Computed properties of ZrTi2TaSi8 (Pmm2)

The starting structure is that of TiSi2 (Cmcm), with 1/4 of the Ti replaced by Zr and 1/4 of the Ti replaced by Ta in one ordered arrangement.

Structure relaxed by r2SCAN in the program VASP. Relaxed separately: PBEsol (VASP) and the machine-learned potential MACE-MPA-0.

Computing times, on virtual CPUs of a shared Intel Xeon server
Method | k-points | One run
r2SCAN (VASP) | 9×9×2 | not given
r2SCAN (GPAW) | 9×9×2 | 3.5 min on 8 CPUs
PBEsol (VASP) | 9×9×2 | not given
SCAN (VASP) | 9×9×2 | not given
MACE-MPA-0 | n/a | under 1 s on 1 CPU
One run is the wall time to compute the 12-atom cell from scratch, at fixed geometry with those k-points, plus any analysis of its bands, orbitals and charges, which differs between methods.

The density of states is a broadened average over interpolated bands, and can be 20% or more from the value at the Fermi level itself.

Property | Method and value
Formation energy (eV/atom) | r2SCAN gives −0.490, PBEsol gives −0.609, MACE-MPA-0 gives −0.531
Bulk modulus (GPa) | PBEsol gives 147, MACE-MPA-0 gives 153
Density of states within 0.4 eV of E_F (states/eV per atom) | r2SCAN gives 0.33, PBEsol gives 0.36
Shear modulus (GPa) | PBEsol gives 100, MACE-MPA-0 gives 105

At 0 K, PBEsol finds no imaginary vibration at the zone centre.

The crystal is orthorhombic (Pmm2). Its primitive cell in extended XYZ format, in Å:
12
Lattice="3.5721 0 0 0 3.6006 0 0 0 13.9579" pbc="T T T"
Si 1.786 0 0.819
Si 1.786 1.8 13.203
Si 1.786 0 10.644
Si 1.786 1.8 3.382
Si 0 0 7.655
Si 0 1.8 6.096
Si 0 0 3.368
Si 0 1.8 10.64
Ti 0 0 12.631
Ti 0 1.8 1.44
Zr 1.786 1.8 8.485
Ta 1.786 0 5.384